Crystal record: In4AlSb5 (I-4)

This crystal was modelled from In4AlP5 (I-4; itself made from InP by substitution) by replacing P by Sb.

VASP relaxed the cell in PBE, with PBE PAW potentials (Al, In_d, Sb), a 450 eV cutoff, Gaussian smearing of 0.02 eV. That geometry also served for the hybrid HSE06 (VASP) and r2SCAN (GPAW). A copy was also relaxed with the machine-learned potential SevenNet-0.

Computing times, on virtual CPUs of a shared server
Method | k-points | One run
PBE (VASP) | 5×5×5 | not given
r2SCAN (GPAW) | 5×5×5 | 5.9 min on 8 CPUs
HSE06 (VASP) | 3×3×3 | not given
SevenNet-0 | n/a | under 1 s on 1 CPU
One run is the wall time to compute the 10-atom cell from scratch, at fixed geometry with those k-points, plus any analysis of its bands, orbitals and charges, which differs between methods.

{"space_group": "I-4 (No. 82)", "abc_angstrom": [10.354, 10.354, 6.552], "angles": [90, 90, 90], "sites": [["Al", "2b", 0, 0, 0.5], ["Sb", "8g", 0.1926, 0.0951, 0.2634], ["Sb", "2c", 0, 0.5, 0.25], ["In", "8g", 0.1004, 0.2966, 0.0004]]}

Al has 4 Sb at 2.71 Å; In has 4 Sb at 2.86 to 2.87 Å.

Band gap (eV): PBE gives 0.00, HSE06 gives 0.45, r2SCAN gives 0.20
Formation energy (eV/atom): PBE gives −0.131, SevenNet-0 gives −0.128
Volume per atom (Å³): PBE gives 35.12, SevenNet-0 gives 35.26
Bulk modulus (GPa): SevenNet-0 gives 39

It has no band gap in PBE.

At 0 K, SevenNet-0 finds no imaginary vibration in a supercell of 80 atoms.